Relaxed structures: Ti2N

In Ti2N, one Ti atom in 20 was replaced by Nb, Ag or Cd. All runs used one cell of 30 atoms, in which the atoms and the lattice relaxed.

Ti2N (I41/amd), relaxed in HISS:
{"group": "I4_1/amd", "origin": 2, "cell": {"a": 4.087, "c": 8.787}, "sites": [["N", "4b", 0, 0.25, 0.375], ["Ti", "8e", 0, 0.25, 0.1445]]}

Nb substituting for Ti in Ti2N (I41/amd), 1 in 20, relaxed in r2SCAN:
30
Lattice="6.1882 -2.0764 4.4244 2.0633 6.2311 4.4244 -2.0633 -6.2311 4.4244" pbc="T T T"
N 2.063 -0.013 2.206
Ti 0 0 2.368
Ti 2.069 -0.004 4.258
Ti 2.062 4.128 4.268
N 0.002 -4.147 4.425
N 0 0 4.391
N 4.126 0.008 4.424
Ti 0.005 -2.076 4.599
Ti 4.152 -2.073 4.572
Ti 4.126 2.077 4.596
Ti -0.001 -4.18 6.465
Ti 4.126 -4.127 6.465
Nb 0 0 6.517
Ti 4.132 0.003 6.469
Ti 4.12 4.152 6.469
N 0 -2.151 6.643
N 4.125 -2.064 6.631
N 4.126 2.077 6.639
Ti 2.061 -6.223 6.803
Ti 2.064 -2.084 6.803
Ti 2.063 2.09 6.807
Ti 6.188 2.065 6.807
Ti 4.126 -6.205 8.693
Ti 4.12 -2.072 8.682
Ti 4.126 2.077 8.68
N 2.062 -2.085 8.848
N 6.186 2.07 8.849
Ti 2.036 -0.004 8.996
Ti 6.183 -0.001 9.023
N 6.188 0.074 11.068

Nb substituting for Ti in Ti2N (I41/amd), 1 in 20, relaxed in PBEsol:
30
Lattice="6.1566 -2.0642 4.3845 2.0527 6.1941 4.3845 -2.0527 -6.1941 4.3845" pbc="T T T"
N 2.052 -0.012 2.186
Ti 0 0 2.345
Ti 2.058 -0.003 4.22
Ti 2.051 4.104 4.231
N 0.002 -4.125 4.385
N 0 0 4.352
N 4.105 0.007 4.385
Ti 4.124 -2.06 4.531
Ti 0.005 -2.066 4.554
Ti 4.105 2.065 4.552
Ti -0.002 -4.153 6.409
Ti 4.106 -4.105 6.409
Ti 4.107 0.003 6.413
Ti 4.102 4.127 6.413
Nb 0 0 6.455
N 0.001 -2.131 6.583
N 4.104 -2.052 6.571
N 4.105 2.065 6.579
Ti 2.05 -6.184 6.74
Ti 2.053 -2.075 6.74
Ti 2.053 2.078 6.743
Ti 6.156 2.052 6.743
Ti 4.105 -6.168 8.615
Ti 4.099 -2.062 8.605
Ti 4.105 2.065 8.604
N 2.051 -2.071 8.769
N 6.154 2.061 8.769
Ti 2.032 -0.004 8.916
Ti 6.152 0.002 8.938
N 6.156 0.067 10.968

Nb substituting for Ti in Ti2N (I41/amd), 1 in 20, relaxed in HSE06:
30
Lattice="6.1516 -2.0632 4.4069 2.0513 6.1918 4.4069 -2.0513 -6.1918 4.4069" pbc="T T T"
N 2.052 -0.012 2.198
Ti 0 0 2.366
Ti 2.059 -0.007 4.233
Ti 2.048 4.106 4.244
N 0.002 -4.117 4.408
N 0 0 4.373
N 4.104 0.011 4.405
Ti 0.004 -2.06 4.59
Ti 4.125 -2.059 4.563
Ti 4.101 2.064 4.586
Ti -0.002 -4.156 6.431
Ti 4.102 -4.099 6.431
Ti 4.111 0.002 6.434
Ti 4.092 4.127 6.434
Nb 0 0 6.484
N 0 -2.141 6.618
N 4.1 -2.051 6.605
N 4.101 2.064 6.612
Ti 2.051 -6.186 6.783
Ti 2.049 -2.069 6.783
Ti 2.052 2.076 6.789
Ti 6.151 2.053 6.789
Ti 4.093 -2.056 8.639
Ti 4.101 2.064 8.638
Ti 4.103 -6.169 8.651
N 2.047 -2.074 8.812
N 6.149 2.054 8.814
Ti 2.027 -0.004 8.97
Ti 6.148 -0.003 8.996
N 6.152 0.077 11.025

Nb substituting for Ti in Ti2N (I41/amd), 1 in 20, relaxed in HISS:
30
Lattice="6.1236 -2.055 4.3955 2.0422 6.1682 4.3955 -2.0422 -6.1682 4.3955" pbc="T T T"
N 2.044 -0.013 2.193
Ti 0 0 2.358
Ti 2.05 -0.008 4.222
Ti 2.039 4.094 4.234
N 0.002 -4.098 4.396
N 0 0 4.36
N 4.087 0.013 4.393
Ti 4.106 -2.051 4.55
Ti 0.003 -2.05 4.578
Ti 4.083 2.057 4.574
Ti -0.001 -4.144 6.415
Ti 4.083 -4.079 6.415
Ti 4.095 0.002 6.417
Ti 4.071 4.111 6.417
Nb 0 0 6.472
N -0.001 -2.14 6.6
N 4.08 -2.042 6.588
N 4.083 2.057 6.596
Ti 2.043 -6.165 6.764
Ti 2.039 -2.058 6.764
Ti 6.124 2.048 6.771
Ti 2.042 2.065 6.771
Ti 4.085 -6.149 8.63
Ti 4.073 -2.047 8.618
Ti 4.083 2.057 8.616
N 2.037 -2.068 8.788
N 6.121 2.043 8.792
Ti 2.017 -0.004 8.945
Ti 6.12 -0.005 8.973
N 6.125 0.085 10.996

Ag substituting for Ti in Ti2N (I41/amd), 1 in 20, relaxed in r2SCAN:
30
Lattice="6.1644 -2.0973 4.4343 2.0503 6.2789 4.4343 -2.0503 -6.2789 4.4343" pbc="T T T"
N 2.057 -0.035 2.204
Ti 0 0 2.315
N 0 0 4.331
Ti 2.024 0.019 4.267
Ti 2.039 4.104 4.259
N 0.005 -4.179 4.404
N 4.119 0.007 4.411
Ti 0.036 -2.064 4.625
Ti 4.043 -2.083 4.59
Ti 4.107 2.091 4.591
Ti 0.032 -4.263 6.45
Ti 4.082 -4.113 6.45
Ti 4.104 0.003 6.455
Ti 4.111 4.179 6.455
N 0.006 -2.249 6.649
N 4.107 -2.062 6.639
N 4.107 2.091 6.633
Ti 2.074 -6.317 6.804
Ti 2.04 -2.059 6.804
Ti 2.038 2.103 6.79
Ti 6.177 2.079 6.79
Ag 0 0 7.064
Ti 4.125 -6.201 8.693
Ti 4.14 -2.116 8.701
Ti 4.107 2.091 8.666
N 2.045 -2.104 8.845
N 6.16 2.082 8.838
Ti 2.121 -0.014 9.024
Ti 6.128 -0.033 9.06
N 6.159 0.152 11.083

Ag substituting for Ti in Ti2N (I41/amd), 1 in 20, relaxed in PBEsol:
30
Lattice="6.1354 -2.0847 4.3894 2.0403 6.2399 4.3894 -2.0403 -6.2399 4.3894" pbc="T T T"
N 2.048 -0.037 2.183
Ti 0 0 2.291
Ti 2.015 0.01 4.226
Ti 2.031 4.091 4.218
N 0 0 4.293
N 0.003 -4.156 4.364
N 4.099 0.005 4.369
Ti 4.042 -2.073 4.54
Ti 4.088 2.078 4.539
Ti 0.028 -2.059 4.577
Ti 0.028 -4.238 6.392
Ti 4.067 -4.086 6.392
Ti 4.091 0.004 6.394
Ti 4.085 4.151 6.394
N 0.004 -2.227 6.585
N 4.087 -2.048 6.573
N 4.088 2.078 6.565
Ti 2.063 -6.275 6.736
Ti 2.032 -2.049 6.736
Ti 2.029 2.086 6.725
Ti 6.146 2.069 6.725
Ag 0 0 6.932
Ti 4.104 -6.176 8.608
Ti 4.121 -2.095 8.616
Ti 4.088 2.078 8.587
N 2.037 -2.09 8.758
N 6.132 2.071 8.754
Ti 2.094 -0.012 8.929
Ti 6.108 -0.025 8.966
N 6.131 0.142 10.975

Ag substituting for Ti in Ti2N (I41/amd), 1 in 20, relaxed in HSE06:
30
Lattice="6.1267 -2.0856 4.4207 2.0385 6.2458 4.4207 -2.0385 -6.2458 4.4207" pbc="T T T"
N 2.046 -0.036 2.198
Ti 0 0 2.311
Ti 2.012 0.022 4.242
Ti 2.025 4.077 4.24
N 0 0 4.315
N 0.006 -4.158 4.39
N 4.094 0.012 4.398
Ti 0.038 -2.053 4.619
Ti 4.013 -2.069 4.584
Ti 4.083 2.08 4.59
Ti 0.032 -4.247 6.421
Ti 4.057 -4.084 6.421
Ti 4.077 0 6.425
Ti 4.088 4.16 6.425
N 0.005 -2.243 6.631
N 4.08 -2.05 6.618
N 4.083 2.08 6.615
Ti 2.063 -6.28 6.79
Ti 2.025 -2.051 6.79
Ti 2.024 2.097 6.776
Ti 6.141 2.064 6.776
Ag 0 0 7.043
Ti 4.083 2.08 8.632
Ti 4.102 -6.163 8.661
Ti 4.115 -2.107 8.663
N 2.032 -2.097 8.819
N 6.121 2.072 8.81
Ti 2.114 -0.016 9.005
Ti 6.089 -0.033 9.04
N 6.121 0.158 11.052

Ag substituting for Ti in Ti2N (I41/amd), 1 in 20, relaxed in HISS:
30
Lattice="6.0966 -2.0792 4.4069 2.0287 6.2272 4.4069 -2.0287 -6.2272 4.4069" pbc="T T T"
N 2.036 -0.035 2.195
Ti 0 0 2.306
Ti 2.004 0.023 4.239
Ti 2.013 4.064 4.228
N 0 0 4.297
N 0.007 -4.148 4.374
N 4.077 0.014 4.383
Ti 3.986 -2.06 4.571
Ti 0.039 -2.045 4.601
Ti 4.063 2.074 4.578
Ti 0.034 -4.237 6.402
Ti 4.034 -4.07 6.402
Ti 4.057 -0.003 6.405
Ti 4.068 4.151 6.405
N 0.005 -2.244 6.612
N 4.061 -2.044 6.602
N 4.063 2.074 6.597
Ti 2.014 2.088 6.748
Ti 6.111 2.06 6.748
Ti 2.054 -6.265 6.764
Ti 2.014 -2.042 6.764
Ag 0 0 7.021
Ti 4.084 -6.143 8.635
Ti 4.093 -2.102 8.645
Ti 4.063 2.074 8.605
N 2.02 -2.093 8.789
N 6.089 2.069 8.781
Ti 2.11 -0.019 8.977
Ti 6.058 -0.034 9.008
N 6.092 0.165 11.018

Cd substituting for Ti in Ti2N (I41/amd), 1 in 20, relaxed in r2SCAN:
30
Lattice="6.1658 -2.1056 4.4336 2.0486 6.2974 4.4336 -2.0486 -6.2974 4.4336" pbc="T T T"
N 2.054 -0.039 2.208
Ti 0 0 2.336
Ti 2.023 0.016 4.269
Ti 2.043 4.109 4.259
N 0.004 -4.203 4.407
N 0 0 4.375
N 4.114 0.007 4.42
Ti 0.036 -2.094 4.61
Ti 4.063 -2.09 4.594
Ti 4.107 2.096 4.597
Ti 0.024 -4.28 6.451
Ti 4.094 -4.123 6.451
Ti 4.09 0 6.462
Ti 4.124 4.192 6.462
N 0.007 -2.268 6.646
N 4.112 -2.066 6.642
N 4.107 2.096 6.635
Ti 2.068 -6.297 6.809
Ti 2.049 -2.106 6.809
Ti 6.172 2.049 6.789
Ti 2.042 2.143 6.789
Cd 0 0 6.932
Ti 4.122 -6.215 8.693
Ti 4.142 -2.121 8.702
Ti 4.107 2.096 8.668
N 6.162 2.098 8.841
N 2.052 -2.113 8.854
Ti 2.103 -0.015 9.028
Ti 6.13 -0.012 9.044
N 6.158 0.162 11.079

Cd substituting for Ti in Ti2N (I41/amd), 1 in 20, relaxed in PBEsol:
30
Lattice="6.1332 -2.0927 4.3914 2.0385 6.261 4.3914 -2.0385 -6.261 4.3914" pbc="T T T"
N 2.044 -0.041 2.188
Ti 0 0 2.314
Ti 2.013 0.011 4.229
Ti 2.034 4.091 4.219
N 0 0 4.34
N 0.002 -4.182 4.367
N 4.092 0.007 4.379
Ti 4.049 -2.077 4.548
Ti 4.086 2.084 4.547
Ti 0.031 -2.088 4.562
Ti 0.018 -4.257 6.392
Ti 4.077 -4.097 6.392
Ti 4.075 0.003 6.403
Ti 4.097 4.165 6.403
N 0.006 -2.252 6.581
N 4.089 -2.052 6.58
N 4.086 2.084 6.569
Ti 2.057 -6.26 6.743
Ti 2.038 -2.093 6.743
Ti 6.14 2.045 6.726
Ti 2.032 2.123 6.726
Cd 0 0 6.858
Ti 4.099 -6.184 8.61
Ti 4.12 -2.103 8.62
Ti 4.086 2.084 8.59
N 2.042 -2.1 8.771
N 6.131 2.089 8.758
Ti 2.084 -0.015 8.94
Ti 6.102 -0.005 8.953
N 6.127 0.16 10.972

Cd substituting for Ti in Ti2N (I41/amd), 1 in 20, relaxed in HSE06:
30
Lattice="6.1285 -2.0944 4.4183 2.0352 6.261 4.4183 -2.0352 -6.261 4.4183" pbc="T T T"
N 2.042 -0.041 2.201
Ti 0 0 2.331
Ti 2.01 0.018 4.246
Ti 2.028 4.082 4.238
N 0.006 -4.179 4.392
N 0 0 4.355
N 4.089 0.01 4.407
Ti 0.04 -2.082 4.604
Ti 4.038 -2.078 4.585
Ti 4.082 2.083 4.592
Ti 0.028 -4.26 6.42
Ti 4.066 -4.095 6.42
Ti 4.061 -0.004 6.431
Ti 4.103 4.17 6.431
N 0.007 -2.256 6.624
N 4.086 -2.054 6.619
N 4.082 2.083 6.612
Ti 2.059 -6.257 6.793
Ti 2.035 -2.098 6.793
Ti 6.136 2.031 6.772
Ti 2.028 2.136 6.772
Cd 0 0 6.905
Ti 4.082 2.083 8.629
Ti 4.101 -6.176 8.656
Ti 4.118 -2.113 8.664
N 2.039 -2.104 8.825
N 6.122 2.085 8.81
Ti 2.09 -0.016 9.004
Ti 6.089 -0.012 9.022
N 6.122 0.162 11.042

Cd substituting for Ti in Ti2N (I41/amd), 1 in 20, relaxed in HISS:
30
Lattice="6.1008 -2.0875 4.4051 2.0253 6.2382 4.4051 -2.0253 -6.2382 4.4051" pbc="T T T"
N 2.032 -0.04 2.196
Ti 0 0 2.324
Ti 2.002 0.02 4.239
Ti 2.016 4.066 4.226
N 0 0 4.337
N 0.008 -4.165 4.378
N 4.072 0.012 4.393
Ti 0.041 -2.072 4.588
Ti 4.015 -2.07 4.571
Ti 4.063 2.075 4.58
Ti 0.029 -4.246 6.402
Ti 4.046 -4.08 6.402
Ti 4.042 -0.007 6.413
Ti 4.084 4.158 6.413
N 0.006 -2.25 6.605
N 4.068 -2.048 6.601
N 4.063 2.075 6.595
Ti 6.108 2.024 6.748
Ti 2.019 2.127 6.748
Ti 2.051 -6.236 6.77
Ti 2.025 -2.09 6.77
Cd 0 0 6.883
Ti 4.085 -6.154 8.631
Ti 4.099 -2.108 8.644
Ti 4.063 2.075 8.603
N 2.028 -2.099 8.798
N 6.093 2.077 8.783
Ti 2.086 -0.018 8.976
Ti 6.06 -0.016 8.993
N 6.095 0.162 11.01
